Relaxed structures: LaYCu2O2Te2

In LaYCu2O2Te2, every Y atom was replaced by Sc, Lu or Bi. Each began in the structure of LaYCu2O2Te2, and the atoms and the lattice relaxed within its symmetry.

LaYCu2O2Te2 (P4mm), relaxed in HSE06:
{"group": "P4mm", "cell": {"a": 4.079, "c": 9.443}, "sites": [["Cu", "2c", 0, 0.5, 0.6227], ["La", "1a", 0, 0, 0.0038], ["O", "2c", 0, 0.5, 0.1338], ["Te", "1a", 0, 0, 0.4415], ["Te", "1b", 0.5, 0.5, 0.8039], ["Y", "1b", 0.5, 0.5, 0.2401]]}

LaScCu2O2Te2 (P4mm), relaxed in HSE06:
{"group": "P4mm", "cell": {"a": 3.985, "c": 9.461}, "sites": [["Cu", "2c", 0, 0.5, 0.62], ["La", "1a", 0, 0, 0.0047], ["O", "2c", 0, 0.5, 0.1422], ["Sc", "1b", 0.5, 0.5, 0.2285], ["Te", "1a", 0, 0, 0.4367], ["Te", "1b", 0.5, 0.5, 0.8082]]}

LaLuCu2O2Te2 (P4mm), relaxed in HSE06:
{"group": "P4mm", "cell": {"a": 4.052, "c": 9.451}, "sites": [["Cu", "2c", 0, 0.5, 0.6221], ["La", "1a", 0, 0, 0.0039], ["Lu", "1b", 0.5, 0.5, 0.2379], ["O", "2c", 0, 0.5, 0.1359], ["Te", "1a", 0, 0, 0.4397], ["Te", "1b", 0.5, 0.5, 0.8048]]}

LaBiCu2O2Te2 (P4mm), relaxed in HSE06:
{"group": "P4mm", "cell": {"a": 4.108, "c": 9.501}, "sites": [["Bi", "1b", 0.5, 0.5, 0.2472], ["Cu", "2c", 0, 0.5, 0.6251], ["La", "1a", 0, 0, 0.9985], ["O", "2c", 0, 0.5, 0.1274], ["Te", "1a", 0, 0, 0.4478], ["Te", "1b", 0.5, 0.5, 0.8042]]}

LaScCu2O2Te2 (P4mm), held on the lattice of LaYCu2O2Te2, relaxed in HSE06:
{"group": "P4mm", "cell": {"a": 4.079, "c": 9.439}, "sites": [["Cu", "2c", 0, 0.5, 0.6215], ["La", "1a", 0, 0, 0.0055], ["O", "2c", 0, 0.5, 0.1405], ["Sc", "1b", 0.5, 0.5, 0.2209], ["Te", "1a", 0, 0, 0.442], ["Te", "1b", 0.5, 0.5, 0.81]]}

LaScCu2O2Te2 (P4mm), held on the lattice of LaYCu2O2Te2, relaxed in PBEsol:
{"group": "P4mm", "cell": {"a": 4.039, "c": 9.225}, "sites": [["Cu", "2c", 0, 0.5, 0.6233], ["La", "1a", 0, 0, 0.0018], ["O", "2c", 0, 0.5, 0.1406], ["Sc", "1b", 0.5, 0.5, 0.2236], ["Te", "1a", 0, 0, 0.4416], ["Te", "1b", 0.5, 0.5, 0.8077]]}

LaScCu2O2Te2 (P4mm), held on the lattice of LaYCu2O2Te2, relaxed in r2SCAN:
{"group": "P4mm", "cell": {"a": 4.079, "c": 9.399}, "sites": [["Cu", "2c", 0, 0.5, 0.6221], ["La", "1a", 0, 0, 0.0039], ["O", "2c", 0, 0.5, 0.1408], ["Sc", "1b", 0.5, 0.5, 0.2223], ["Te", "1a", 0, 0, 0.4437], ["Te", "1b", 0.5, 0.5, 0.8067]]}
